Relaxed structures: Ti4Nb3Pt2

The outermost plane of Pt on both faces of a (10-10) film of Ti4Nb3Pt2 was replaced by Ni, Pd or Au. The film has 18 atoms in its cell. They relaxed, at the in-plane lattice that an earlier step gave it.

A (10-10) film of Ti4Nb3Pt2, about 8 Å thick (on the ordered crystal's own axes), relaxed in PBEsol:
18
Lattice="4.4227 0 0 0 8.3985 0 0 0 19.3835" pbc="T T F"
Nb 0 4.483 6.607
Ti 0 7.416 6.583
Pt 0 1.762 6.763
Ti 2.211 2.811 7.684
Nb 2.211 8.382 7.708
Ti 2.211 5.653 7.785
Nb 0 3.729 9.048
Ti 0 0.81 9.094
Pt 0 6.519 9.062
Pt 2.211 1.88 10.322
Nb 2.211 4.669 10.335
Ti 2.211 7.588 10.289
Ti 0 2.745 11.599
Nb 0 0.017 11.675
Ti 0 5.587 11.699
Pt 2.211 6.636 12.621
Ti 2.211 0.983 12.8
Nb 2.211 3.916 12.777

A (10-10) film of Ti4Nb3Pt2, about 8 Å thick (on the ordered crystal's own axes), with Ni for the outermost Pt, relaxed in PBEsol:
18
Lattice="4.4227 0 0 0 8.3985 0 0 0 19.2165" pbc="T T F"
Nb 0 4.426 6.545
Ti 0 7.445 6.552
Ni 0 1.785 6.835
Ti 2.211 2.768 7.581
Nb 2.211 8.392 7.63
Ti 2.211 5.635 7.698
Ti 0 0.842 8.989
Nb 0 3.72 8.968
Pt 0 6.516 8.991
Pt 2.211 1.882 10.225
Nb 2.211 4.679 10.248
Ti 2.211 7.556 10.228
Ti 0 2.763 11.518
Nb 0 0.006 11.587
Ti 0 5.631 11.636
Ni 2.211 6.613 12.381
Ti 2.211 0.954 12.664
Nb 2.211 3.973 12.672

A (10-10) film of Ti4Nb3Pt2, about 8 Å thick (on the ordered crystal's own axes), with Pd for the outermost Pt, relaxed in PBEsol:
18
Lattice="4.4227 0 0 0 8.3985 0 0 0 19.2165" pbc="T T F"
Nb 0 4.546 6.531
Ti 0 7.365 6.536
Pd 0 1.781 6.62
Ti 2.211 2.827 7.593
Nb 2.211 8.379 7.646
Ti 2.211 5.667 7.716
Ti 0 0.809 8.99
Nb 0 3.732 8.952
Pt 0 6.508 9.017
Pt 2.211 1.891 10.2
Ti 2.211 7.589 10.227
Nb 2.211 4.666 10.265
Ti 0 2.732 11.501
Nb 0 0.02 11.57
Ti 0 5.572 11.624
Pd 2.211 6.617 12.597
Ti 2.211 1.033 12.681
Nb 2.211 3.852 12.685

A (10-10) film of Ti4Nb3Pt2, about 8 Å thick (on the ordered crystal's own axes), with Au for the outermost Pt, relaxed in PBEsol:
18
Lattice="4.4227 0 0 0 8.3985 0 0 0 19.2165" pbc="T T F"
Au 0 1.7 6.481
Nb 0 4.529 6.521
Ti 0 7.329 6.534
Ti 2.211 2.866 7.564
Nb 2.211 8.385 7.622
Ti 2.211 5.676 7.706
Ti 0 0.815 8.985
Nb 0 3.734 8.96
Pt 0 6.518 9.037
Pt 2.211 1.881 10.18
Ti 2.211 7.583 10.232
Nb 2.211 4.664 10.256
Ti 0 2.723 11.511
Nb 0 0.014 11.595
Ti 0 5.532 11.652
Ti 2.211 1.07 12.683
Nb 2.211 3.869 12.695
Au 2.211 6.698 12.736
